Relaxed structures: PtPdSi2

Films of PtPdSi2 with (100) faces were cut to different thicknesses. Each has the bulk's composition, and bare surfaces. Indices refer to the conventional cell of the ordered crystal (Pmn21). The in-plane lattice was held at the bulk's, and all atoms relaxed.

The (100) surface of PtPdSi2 (Pmn21), 3.6 Å film, relaxed in PBE (VASP):
8
Lattice="5.6258 0 0 0 6.0721 0 0 0 14.7799" pbc="T T F"
Si 0 0 6.115
Si 2.813 3.036 6.115
Pt 1.406 1.518 7.39
Pd 4.219 1.518 7.39
Pd 1.406 4.554 7.39
Pt 4.219 4.554 7.39
Si 2.813 0 8.665
Si 0 3.036 8.665

The (100) surface of PtPdSi2 (Pmn21), 5.3 Å film, relaxed in PBE (VASP):
12
Lattice="5.6258 0 0 0 6.0721 0 0 0 16.5599" pbc="T T F"
Si 5.215 0.345 6.629
Si 2.416 2.69 6.596
Pd 1.45 4.89 6.645
Pt 4.265 4.22 6.697
Pt 1.39 1.209 8.28
Pd 4.197 1.826 8.28
Si 0.352 3.499 8.28
Si 3.146 5.609 8.28
Si 5.215 0.345 9.931
Pt 4.265 4.22 9.863
Pd 1.45 4.89 9.915
Si 2.416 2.69 9.964
